Relaxed structures: MnFe2Al

In MnFe2Al, one Fe atom in 16 was replaced by V, W or Ir. All runs used one cell of 32 atoms, in which the atoms and the lattice relaxed.

V substituting for Fe in MnFe2Al (I4/mmm), 1 in 16, spin-polarized, relaxed in PBEsol:
32
Lattice="-5.6126 -0.009 -5.6204 -5.6126 0.009 5.6204 5.6126 5.6204 0.009" pbc="T T T"
Mn -2.821 2.769 -5.583
V -4.209 1.398 -4.213
Fe -1.398 4.209 -4.215
Mn -2.821 0.028 -2.843
Al -2.765 2.843 -2.769
Al -0.032 5.578 -2.764
Fe -7.01 1.409 -1.404
Fe -4.206 1.406 -1.397
Fe -1.398 1.397 -1.402
Fe -4.209 4.213 -1.398
Fe -1.407 4.213 -1.398
Fe 1.416 4.213 -1.398
Mn -5.602 0.004 0.004
Al -2.806 0.001 0.001
Al -5.614 2.817 -0.002
Mn -2.812 2.802 0.013
Al -0.032 2.848 -0.033
Al -2.765 5.583 -0.028
Fe -6.991 1.407 1.407
Fe -4.218 1.407 1.407
Fe -1.403 1.407 1.407
Fe -4.206 4.212 1.409
Fe -1.398 4.217 1.418
Fe 1.407 4.224 1.415
Mn -2.812 0.013 2.802
Mn -5.602 2.811 2.811
Al -2.806 2.814 2.814
Mn -0.017 2.832 2.832
Al -0.001 5.618 2.826
Fe -4.206 1.409 4.212
Fe -1.429 4.222 4.222
Mn -0.017 5.612 5.612

W substituting for Fe in MnFe2Al (I4/mmm), 1 in 16, spin-polarized, relaxed in PBEsol:
32
Lattice="-5.6282 -0.0042 -5.6417 -5.6282 0.0042 5.6417 5.6282 5.6417 0.0042" pbc="T T T"
W -4.225 1.407 -4.23
Fe -1.405 4.227 -4.24
Al -2.755 2.875 -2.762
Al -0.055 5.582 -2.759
Fe -7.033 1.422 -1.409
Fe -4.221 1.41 -1.394
Fe -1.405 1.397 -1.41
Fe -4.226 4.23 -1.407
Fe -1.409 4.23 -1.407
Fe 1.413 4.23 -1.407
Al -0.055 2.878 -0.055
Al -2.755 5.585 -0.053
Mn -5.615 0.009 0.009
Mn -8.427 2.824 -0.001
Al -5.629 2.826 -0.003
Mn -2.824 2.81 0.013
Al 2.813 5.636 -0.002
Fe -7.005 1.411 1.411
Fe -4.223 1.411 1.411
Fe -1.42 1.411 1.411
Fe -4.221 4.217 1.413
Fe -1.405 4.233 1.426
Fe 1.407 4.247 1.415
Mn -2.824 0.013 2.81
Mn -5.615 2.814 2.814
Al -2.815 2.829 2.829
Mn -2.799 5.641 2.828
Al -0.001 5.639 2.83
Mn -0.029 2.852 2.852
Fe -4.221 1.413 4.217
Fe -1.41 4.234 4.234
Mn -0.029 5.617 5.617

Ir substituting for Fe in MnFe2Al (I4/mmm), 1 in 16, spin-polarized, relaxed in PBEsol:
{"group": "I-4m2", "cell": {"a": 7.948, "c": 11.274}, "sites": [["Al", "8i", 0, 0.2448, 0.3777], ["Al", "8i", 0, 0.2514, 0.8742], ["Fe", "2a", 0, 0, 0], ["Fe", "2b", 0, 0, 0.5], ["Fe", "2d", 0, 0.5, 0.75], ["Fe", "4e", 0, 0, 0.2496], ["Fe", "4f", 0, 0.5, 0.5003], ["Fe", "8g", 0.2492, 0.2492, 0], ["Fe", "8h", 0.2498, 0.2502, 0.75], ["Ir", "2c", 0, 0.5, 0.25], ["Mn", "8i", 0, 0.2432, 0.1213], ["Mn", "8i", 0, 0.2507, 0.6253]]}
